Pt10InSn (C2/m)

This crystal was built from Pt5In (C2/m) by replacing 50% of the In by Sn in an ordered pattern.

Method
We optimised the atoms and lattice with plane-wave r2SCAN in our DFT code, keeping the symmetry. For comparison we relaxed it with the hybrid HSE06 (our DFT code) and PBEsol (our DFT code).

Computing times, on virtual CPUs of a shared AMD EPYC server
Method | k-points | One run
r2SCAN (our DFT code) | 7×5×5 | 2.4 min on 1 CPU
PBEsol (our DFT code) | 7×5×5 | 77 s on 1 CPU
TPSS (VASP) | 7×5×5 | not given
r2SCAN-L (VASP) | 7×5×5 | not given
HSE06 (our DFT code) | 7×5×5 | 2.7 min on 8 CPUs
One run is the wall time to compute the 12-atom cell from scratch, at fixed geometry with those k-points, plus any analysis of its bands, orbitals and charges, which differs between methods.

HSE06 tends to make a metal's bands too wide and its moments too large, so a GGA is often nearer to measurement. The density of states is a broadened average over interpolated bands, and can be 20% or more from the value at the Fermi level itself.

Structure
data_Pt10InSn
_symmetry_space_group_name_H-M 'C2/m'
_symmetry_Int_Tables_number 12
_cell_length_a 9.299
_cell_length_b 8.562
_cell_length_c 4.889
_cell_angle_alpha 90
_cell_angle_beta 100.64
_cell_angle_gamma 90
loop_
_atom_site_label
_atom_site_fract_x
_atom_site_fract_y
_atom_site_fract_z
Sn1 0 0 0.5
In1 0 0.5 0
Pt1 0.2501 0 0.2503
Pt2 0.2508 0.3309 0.2508
Pt3 0 0.3352 0.5
Pt4 0 0.165 0

Properties
Property | Method and value
Formation energy (eV/atom) | r2SCAN gives −0.245, HSE06 gives −0.327, PBEsol gives −0.224
Volume per atom (Å³) | r2SCAN gives 15.94, HSE06 gives 15.82, PBEsol gives 15.69
Bulk modulus (GPa) | PBEsol gives 246
Density of states within 0.4 eV of E_F (states/eV per atom) | r2SCAN gives 0.79, HSE06 gives 0.61, PBEsol gives 0.84
Shear modulus (GPa) | PBEsol gives 56
Debye temperature from elasticity (K) | PBEsol gives 230

It has no band gap in r2SCAN, and the states at the Fermi level are mainly Pt d. It has none in HSE06 either.

Stability
At 0 K, r2SCAN finds no imaginary vibration at the zone centre.